Relaxed structures: MoNiAl10

In MoNiAl10, one Ni atom in 4 was replaced by Li, Co or Rh. All runs used one cell of 48 atoms, in which the atoms and the lattice relaxed.

MoNiAl10 (R-3), relaxed in HSEsol:
{"group": "R-3", "cell": {"a": 4.912, "c": 25.659}, "sites": [["Al", "6c", 0, 0, 0.171], ["Al", "6c", 0, 0, 0.3326], ["Al", "18f", 0.0015, 0.3574, 0.2488], ["Mo", "3a", 0, 0, 0], ["Ni", "3b", 0, 0, 0.5]]}

Li substituting for Ni in MoNiAl10 (R-3), 1 in 4, relaxed in r2SCAN:
{"group": "R-3", "cell": {"a": 9.793, "c": 26.152}, "sites": [["Al", "6c", 0, 0, 0.1679], ["Al", "6c", 0, 0, 0.3308], ["Al", "18f", 0, 0.5007, 0.8329], ["Al", "18f", 0.0017, 0.329, 0.7491], ["Al", "18f", 0.0035, 0.1746, 0.2509], ["Al", "18f", 0.0037, 0.5003, 0.3303], ["Al", "18f", 0.006, 0.1673, 0.9167], ["Al", "18f", 0.0107, 0.8425, 0.4161], ["Li", "3a", 0, 0, 0], ["Mo", "3b", 0, 0, 0.5], ["Mo", "9d", 0, 0.5, 0.5], ["Ni", "9e", 0, 0.5, 0]]}

Li substituting for Ni in MoNiAl10 (R-3), 1 in 4, relaxed in PBEsol:
{"group": "R-3", "cell": {"a": 9.828, "c": 26.089}, "sites": [["Al", "6c", 0, 0, 0.1681], ["Al", "6c", 0, 0, 0.3305], ["Al", "18f", 0.0001, 0.5007, 0.1673], ["Al", "18f", 0.0017, 0.6739, 0.7491], ["Al", "18f", 0.0031, 0.8277, 0.2508], ["Al", "18f", 0.0039, 0.5036, 0.33], ["Al", "18f", 0.007, 0.8394, 0.9166], ["Al", "18f", 0.0116, 0.1681, 0.4161], ["Li", "3a", 0, 0, 0], ["Mo", "3b", 0, 0, 0.5], ["Mo", "9d", 0, 0.5, 0.5], ["Ni", "9e", 0, 0.5, 0]]}

Li substituting for Ni in MoNiAl10 (R-3), 1 in 4, relaxed in r2SCAN+rVV10:
{"group": "R-3", "cell": {"a": 9.776, "c": 26.133}, "sites": [["Al", "6c", 0, 0, 0.1691], ["Al", "6c", 0, 0, 0.3321], ["Al", "18f", 0, 0.4993, 0.3329], ["Al", "18f", 0.0015, 0.6724, 0.249], ["Al", "18f", 0.0035, 0.829, 0.7509], ["Al", "18f", 0.0037, 0.5035, 0.8304], ["Al", "18f", 0.0058, 0.8387, 0.4167], ["Al", "18f", 0.0106, 0.1682, 0.9161], ["Li", "3b", 0, 0, 0.5], ["Mo", "3a", 0, 0, 0], ["Mo", "9e", 0, 0.5, 0], ["Ni", "9d", 0, 0.5, 0.5]]}

Li substituting for Ni in MoNiAl10 (R-3), 1 in 4, relaxed in HSEsol:
{"group": "R-3", "cell": {"a": 9.824, "c": 25.866}, "sites": [["Al", "6c", 0, 0, 0.1683], ["Al", "6c", 0, 0, 0.3297], ["Al", "18f", 0, 0.5006, 0.8327], ["Al", "18f", 0.0022, 0.3262, 0.749], ["Al", "18f", 0.0026, 0.1769, 0.251], ["Al", "18f", 0.0032, 0.4994, 0.3292], ["Al", "18f", 0.0091, 0.1679, 0.9166], ["Al", "18f", 0.0134, 0.8456, 0.416], ["Li", "3a", 0, 0, 0], ["Mo", "3b", 0, 0, 0.5], ["Mo", "9d", 0, 0.5, 0.5], ["Ni", "9e", 0, 0.5, 0]]}

Li substituting for Ni in MoNiAl10 (R-3), 1 in 4, relaxed in HSE06:
{"group": "R-3", "cell": {"a": 9.882, "c": 25.971}, "sites": [["Al", "6c", 0, 0, 0.1683], ["Al", "6c", 0, 0, 0.3297], ["Al", "18f", 0.0001, 0.5006, 0.8327], ["Al", "18f", 0.0022, 0.3262, 0.7491], ["Al", "18f", 0.0024, 0.1768, 0.2509], ["Al", "18f", 0.003, 0.4993, 0.3291], ["Al", "18f", 0.0093, 0.168, 0.9167], ["Al", "18f", 0.0133, 0.8456, 0.4161], ["Li", "3a", 0, 0, 0], ["Mo", "3b", 0, 0, 0.5], ["Mo", "9d", 0, 0.5, 0.5], ["Ni", "9e", 0, 0.5, 0]]}

Co substituting for Ni in MoNiAl10 (R-3), 1 in 4, relaxed in r2SCAN:
{"group": "R-3", "cell": {"a": 9.772, "c": 25.944}, "sites": [["Al", "6c", 0, 0, 0.1698], ["Al", "6c", 0, 0, 0.3327], ["Al", "18f", 0.0002, 0.5007, 0.3329], ["Al", "18f", 0.0004, 0.8247, 0.7512], ["Al", "18f", 0.0024, 0.502, 0.1696], ["Al", "18f", 0.0027, 0.3253, 0.751], ["Al", "18f", 0.0073, 0.843, 0.4178], ["Al", "18f", 0.0073, 0.1682, 0.9154], ["Co", "3b", 0, 0, 0.5], ["Mo", "3a", 0, 0, 0], ["Mo", "9e", 0, 0.5, 0], ["Ni", "9d", 0, 0.5, 0.5]]}

Co substituting for Ni in MoNiAl10 (R-3), 1 in 4, relaxed in PBEsol:
{"group": "R-3", "cell": {"a": 9.81, "c": 25.871}, "sites": [["Al", "6c", 0, 0, 0.1676], ["Al", "6c", 0, 0, 0.3299], ["Al", "18f", 0.0002, 0.1766, 0.2512], ["Al", "18f", 0.0002, 0.4994, 0.8327], ["Al", "18f", 0.0025, 0.5005, 0.6699], ["Al", "18f", 0.0026, 0.6783, 0.251], ["Al", "18f", 0.0081, 0.8402, 0.4154], ["Al", "18f", 0.0086, 0.1646, 0.9178], ["Co", "3a", 0, 0, 0], ["Mo", "3b", 0, 0, 0.5], ["Mo", "9d", 0, 0.5, 0.5], ["Ni", "9e", 0, 0.5, 0]]}

Co substituting for Ni in MoNiAl10 (R-3), 1 in 4, relaxed in r2SCAN+rVV10:
{"group": "R-3", "cell": {"a": 9.754, "c": 25.932}, "sites": [["Al", "6c", 0, 0, 0.1697], ["Al", "6c", 0, 0, 0.3327], ["Al", "18f", 0.0002, 0.5007, 0.3329], ["Al", "18f", 0.0005, 0.825, 0.7512], ["Al", "18f", 0.0023, 0.5019, 0.1695], ["Al", "18f", 0.0027, 0.3255, 0.751], ["Al", "18f", 0.007, 0.8427, 0.4178], ["Al", "18f", 0.0072, 0.1682, 0.9154], ["Co", "3b", 0, 0, 0.5], ["Mo", "3a", 0, 0, 0], ["Mo", "9e", 0, 0.5, 0], ["Ni", "9d", 0, 0.5, 0.5]]}

Co substituting for Ni in MoNiAl10 (R-3), 1 in 4, relaxed in HSEsol:
{"group": "R-3", "cell": {"a": 9.805, "c": 25.638}, "sites": [["Al", "6c", 0, 0, 0.1677], ["Al", "6c", 0, 0, 0.329], ["Al", "18f", 0.0002, 0.501, 0.8326], ["Al", "18f", 0.0004, 0.1793, 0.7487], ["Al", "18f", 0.0023, 0.3215, 0.2512], ["Al", "18f", 0.0032, 0.503, 0.6707], ["Al", "18f", 0.0097, 0.1675, 0.4152], ["Al", "18f", 0.0113, 0.8464, 0.918], ["Co", "3a", 0, 0, 0], ["Mo", "3b", 0, 0, 0.5], ["Mo", "9d", 0, 0.5, 0.5], ["Ni", "9e", 0, 0.5, 0]]}

Co substituting for Ni in MoNiAl10 (R-3), 1 in 4, relaxed in HSE06:
{"group": "R-3", "cell": {"a": 9.864, "c": 25.745}, "sites": [["Al", "6c", 0, 0, 0.1711], ["Al", "6c", 0, 0, 0.3323], ["Al", "18f", 0.0002, 0.5011, 0.3326], ["Al", "18f", 0.0005, 0.1794, 0.2487], ["Al", "18f", 0.0022, 0.3214, 0.7511], ["Al", "18f", 0.0031, 0.503, 0.1708], ["Al", "18f", 0.0096, 0.1673, 0.9153], ["Al", "18f", 0.0114, 0.8465, 0.4179], ["Co", "3b", 0, 0, 0.5], ["Mo", "3a", 0, 0, 0], ["Mo", "9e", 0, 0.5, 0], ["Ni", "9d", 0, 0.5, 0.5]]}

Rh substituting for Ni in MoNiAl10 (R-3), 1 in 4, relaxed in r2SCAN:
{"group": "R-3", "cell": {"a": 9.782, "c": 26.023}, "sites": [["Al", "6c", 0, 0, 0.1673], ["Al", "6c", 0, 0, 0.3302], ["Al", "18f", 0.0004, 0.1752, 0.251], ["Al", "18f", 0.0004, 0.5014, 0.1668], ["Al", "18f", 0.0015, 0.5024, 0.3306], ["Al", "18f", 0.0026, 0.678, 0.2509], ["Al", "18f", 0.0055, 0.1658, 0.9168], ["Al", "18f", 0.0074, 0.8391, 0.4154], ["Mo", "3b", 0, 0, 0.5], ["Mo", "9d", 0, 0.5, 0.5], ["Ni", "9e", 0, 0.5, 0], ["Rh", "3a", 0, 0, 0]]}

Rh substituting for Ni in MoNiAl10 (R-3), 1 in 4, relaxed in PBEsol:
{"group": "R-3", "cell": {"a": 9.818, "c": 25.948}, "sites": [["Al", "6c", 0, 0, 0.17], ["Al", "6c", 0, 0, 0.3324], ["Al", "18f", 0.0002, 0.8241, 0.751], ["Al", "18f", 0.0005, 0.499, 0.667], ["Al", "18f", 0.0012, 0.4988, 0.8303], ["Al", "18f", 0.0023, 0.3234, 0.7509], ["Al", "18f", 0.0066, 0.8406, 0.4168], ["Al", "18f", 0.0082, 0.1681, 0.9154], ["Mo", "3a", 0, 0, 0], ["Mo", "9e", 0, 0.5, 0], ["Ni", "9d", 0, 0.5, 0.5], ["Rh", "3b", 0, 0, 0.5]]}

Rh substituting for Ni in MoNiAl10 (R-3), 1 in 4, relaxed in r2SCAN+rVV10:
{"group": "R-3", "cell": {"a": 9.763, "c": 26.011}, "sites": [["Al", "6c", 0, 0, 0.1697], ["Al", "6c", 0, 0, 0.3327], ["Al", "18f", 0.0004, 0.4991, 0.6668], ["Al", "18f", 0.0005, 0.8254, 0.751], ["Al", "18f", 0.0015, 0.4992, 0.8306], ["Al", "18f", 0.0026, 0.3248, 0.7509], ["Al", "18f", 0.0053, 0.8395, 0.4168], ["Al", "18f", 0.0073, 0.1684, 0.9154], ["Mo", "3a", 0, 0, 0], ["Mo", "9e", 0, 0.5, 0], ["Ni", "9d", 0, 0.5, 0.5], ["Rh", "3b", 0, 0, 0.5]]}

Rh substituting for Ni in MoNiAl10 (R-3), 1 in 4, relaxed in HSEsol:
{"group": "R-3", "cell": {"a": 9.812, "c": 25.726}, "sites": [["Al", "6c", 0, 0, 0.1677], ["Al", "6c", 0, 0, 0.329], ["Al", "18f", 0.0003, 0.1785, 0.7489], ["Al", "18f", 0.0005, 0.4975, 0.3295], ["Al", "18f", 0.0006, 0.4987, 0.1671], ["Al", "18f", 0.0018, 0.3205, 0.251], ["Al", "18f", 0.0086, 0.8425, 0.9168], ["Al", "18f", 0.0096, 0.1677, 0.4152], ["Mo", "3b", 0, 0, 0.5], ["Mo", "9d", 0, 0.5, 0.5], ["Ni", "9e", 0, 0.5, 0], ["Rh", "3a", 0, 0, 0]]}

Rh substituting for Ni in MoNiAl10 (R-3), 1 in 4, relaxed in HSE06:
{"group": "R-3", "cell": {"a": 9.871, "c": 25.831}, "sites": [["Al", "6c", 0, 0, 0.1677], ["Al", "6c", 0, 0, 0.329], ["Al", "18f", 0.0005, 0.8218, 0.749], ["Al", "18f", 0.0005, 0.503, 0.3294], ["Al", "18f", 0.0006, 0.5019, 0.1671], ["Al", "18f", 0.0018, 0.6813, 0.251], ["Al", "18f", 0.0088, 0.1662, 0.9168], ["Al", "18f", 0.0096, 0.842, 0.4152], ["Mo", "3b", 0, 0, 0.5], ["Mo", "9d", 0, 0.5, 0.5], ["Ni", "9e", 0, 0.5, 0], ["Rh", "3a", 0, 0, 0]]}
